Relaxed structures: Li3P

In Li3P, every Li atom was replaced by Na or Cu. Each began in the structure of Li3P, and the atoms and the lattice relaxed within its symmetry.

Li3P (P63/mmc), relaxed in PBE+D3 (VASP):
{"group": "P6_3/mmc", "cell": {"a": 4.158, "c": 7.418}, "sites": [["Li", "2b", 0, 0, 0.25], ["Li", "4f", "1/3", "2/3", 0.5848], ["P", "2c", "1/3", "2/3", 0.25]]}

Li3P (P63/mmc), relaxed in r2SCAN+rVV10 (VASP):
{"group": "P6_3/mmc", "cell": {"a": 4.21, "c": 7.537}, "sites": [["Li", "2b", 0, 0, 0.25], ["Li", "4f", "1/3", "2/3", 0.5851], ["P", "2c", "1/3", "2/3", 0.25]]}

Na3P (P63/mmc), relaxed in PBEsol (GPAW):
{"group": "P6_3/mmc", "cell": {"a": 4.926, "c": 8.774}, "sites": [["Na", "2b", 0, 0, 0.25], ["Na", "4f", "1/3", "2/3", 0.5797], ["P", "2c", "1/3", "2/3", 0.25]]}

Na3P (P63/mmc), relaxed in PBE+D3 (VASP):
{"group": "P6_3/mmc", "cell": {"a": 4.884, "c": 8.703}, "sites": [["Na", "2b", 0, 0, 0.25], ["Na", "4f", "1/3", "2/3", 0.5803], ["P", "2c", "1/3", "2/3", 0.25]]}

Na3P (P63/mmc), relaxed in r2SCAN+rVV10 (VASP):
{"group": "P6_3/mmc", "cell": {"a": 4.907, "c": 8.744}, "sites": [["Na", "2b", 0, 0, 0.25], ["Na", "4f", "1/3", "2/3", 0.5802], ["P", "2c", "1/3", "2/3", 0.25]]}

Cu3P (P63/mmc), unstable to distortion according to a learned potential, relaxed in PBEsol (GPAW):
{"group": "P6_3/mmc", "cell": {"a": 4.013, "c": 7.098}, "sites": [["Cu", "2b", 0, 0, 0.25], ["Cu", "4f", "1/3", "2/3", 0.5752], ["P", "2c", "1/3", "2/3", 0.25]]}

Cu3P (P63/mmc), unstable to distortion according to a learned potential, relaxed in PBE+D3 (VASP):
{"group": "P6_3/mmc", "cell": {"a": 3.995, "c": 7.091}, "sites": [["Cu", "2b", 0, 0, 0.25], ["Cu", "4f", "1/3", "2/3", 0.5756], ["P", "2c", "1/3", "2/3", 0.25]]}

Cu3P (P63/mmc), unstable to distortion according to a learned potential, relaxed in r2SCAN+rVV10 (VASP):
{"group": "P6_3/mmc", "cell": {"a": 4.011, "c": 7.099}, "sites": [["Cu", "2b", 0, 0, 0.25], ["Cu", "4f", "1/3", "2/3", 0.575], ["P", "2c", "1/3", "2/3", 0.25]]}
